TaVMo2S6Se2 (Pm)

This crystal was derived from TaMoS3Se (R3m; itself made from MoS2 by substitution) by replacing 50% of the Ta by V in an ordered pattern.

r2SCAN+D3(BJ): meta-GGA DFT (VASP), gave the structure
rev-vdW-DF2: plane-wave DFT (VASP), relaxed for itself

Computing times, on virtual CPUs of a shared Intel Xeon server
Method | k-points | One run
r2SCAN+D3(BJ) (VASP) | 10×6×3 | not given
r2SCAN+D3(BJ) (GPAW) | 10×6×3 | 14 min on 8 CPUs
rev-vdW-DF2 (VASP) | 10×6×3 | not given
HSE06+D3(BJ) (VASP) | 6×3×2 | not given
PBEsol+DMFT (w2dynamics) | 10×6×4 | not given
One run is the wall time to compute the 12-atom cell from scratch, at fixed geometry with those k-points, plus any analysis of its bands, orbitals and charges, which differs between methods. DMFT's k-points and times are for primitive cells, which can have fewer atoms, and one run covers its bands and all the iterations of its loop.

r2SCAN+D3(BJ) tends to overstate a metal's moments. The formation energy's elemental references include the S8 molecule. The density of states is a broadened average over interpolated bands, and can be 20% or more from the value at the Fermi level itself. The spins were started parallel, and another order may lie lower.

Monoclinic, Pm (No. 6), with a = 5.629 Å, b = 3.254 Å, c = 12.450 Å, β = 98.6°
S 1a (0.716, 0, 0.1279), 1b (0.202, 1/2, 0.1251), 1b (0.121, 1/2, 0.8806), 1a (0.633, 0, 0.8776), 1a (0.123, 0, 0.3693), 1b (0.623, 1/2, 0.3691)
Se 1a (0.209, 0, 0.6289), 1b (0.709, 1/2, 0.6285)
Mo 1b (0.997, 1/2, 0.4916), 1a (0.497, 0, 0.4915)
V 1a (0.002, 0, 0.0029)
Ta 1b (0.499, 1/2, 0.0029)

Property | Method and value
Formation energy (eV/atom) | r2SCAN+D3(BJ) gives −1.044, rev-vdW-DF2 gives −0.985
Spin moment per atom (μB) | r2SCAN+D3(BJ) gives 0.15, rev-vdW-DF2 gives 0.07
Volume per atom (Å³) | r2SCAN+D3(BJ) gives 18.79, rev-vdW-DF2 gives 18.48
Density of states within 0.4 eV of E_F (states/eV per atom) | r2SCAN+D3(BJ) gives 0.18, rev-vdW-DF2 gives 0.39

It has no band gap in r2SCAN+D3(BJ), and the states at the Fermi level are mainly V d and Ta d. Dynamical mean-field theory (PBEsol+DMFT in w2dynamics; U = 4.9 eV and J = 0.64 eV on V d; a static U of 3 eV on S p and 3 eV on Se p) describes the paramagnet at 600 K. Such results depend on U and J, and some true Mott insulators stay metals. The paramagnet is a metal whose quasiparticles are damped, so its mass enhancement is rough. It has a mass enhancement of 1.6 and unscreened d moments of up to 0.8 μB.

Its r2SCAN+D3(BJ) energy of mixing from TaMoS3Se and VMoS3Se in the R3m structure is −7 meV/atom.